Relaxed structures: HfNi2Si2

In HfNi2Si2, one Ni atom in 10 was replaced by Co, Pt or Au. All runs used one cell of 25 atoms, in which the atoms and the lattice relaxed.

Co substituting for Ni in HfNi2Si2 (I4/mmm), 1 in 10, relaxed in PBEsol (VASP):
{"group": "I-4", "cell": {"a": 8.294, "c": 9.599}, "sites": [["Co", "2d", 0, 0.5, 0.75], ["Hf", "2a", 0, 0, 0], ["Hf", "8g", 0.0995, 0.6993, 0.5021], ["Ni", "2c", 0, 0.5, 0.25], ["Ni", "8g", 0.0986, 0.1995, 0.2492], ["Ni", "8g", 0.1001, 0.2007, 0.7502], ["Si", "4e", 0, 0, 0.3811], ["Si", "8g", 0.0996, 0.6993, 0.8801], ["Si", "8g", 0.1007, 0.6994, 0.1188]]}

Pt substituting for Ni in HfNi2Si2 (I4/mmm), 1 in 10, relaxed in PBEsol (VASP):
{"group": "I-4", "cell": {"a": 8.347, "c": 9.671}, "sites": [["Hf", "2a", 0, 0, 0], ["Hf", "8g", 0.0985, 0.7001, 0.4991], ["Ni", "2c", 0, 0.5, 0.25], ["Ni", "8g", 0.0962, 0.2007, 0.2517], ["Ni", "8g", 0.1004, 0.1989, 0.7496], ["Pt", "2d", 0, 0.5, 0.75], ["Si", "4e", 0, 0, 0.3815], ["Si", "8g", 0.1009, 0.6995, 0.1202], ["Si", "8g", 0.1052, 0.7111, 0.8843]]}

Au substituting for Ni in HfNi2Si2 (I4/mmm), 1 in 10, relaxed in PBEsol (VASP):
{"group": "I-4", "cell": {"a": 8.352, "c": 9.716}, "sites": [["Au", "2d", 0, 0.5, 0.75], ["Hf", "2a", 0, 0, 0], ["Hf", "8g", 0.0983, 0.7008, 0.4964], ["Ni", "2c", 0, 0.5, 0.25], ["Ni", "8g", 0.0973, 0.201, 0.2531], ["Ni", "8g", 0.1005, 0.1982, 0.7489], ["Si", "4e", 0, 0, 0.3816], ["Si", "8g", 0.1001, 0.7002, 0.1211], ["Si", "8g", 0.1066, 0.7145, 0.8866]]}
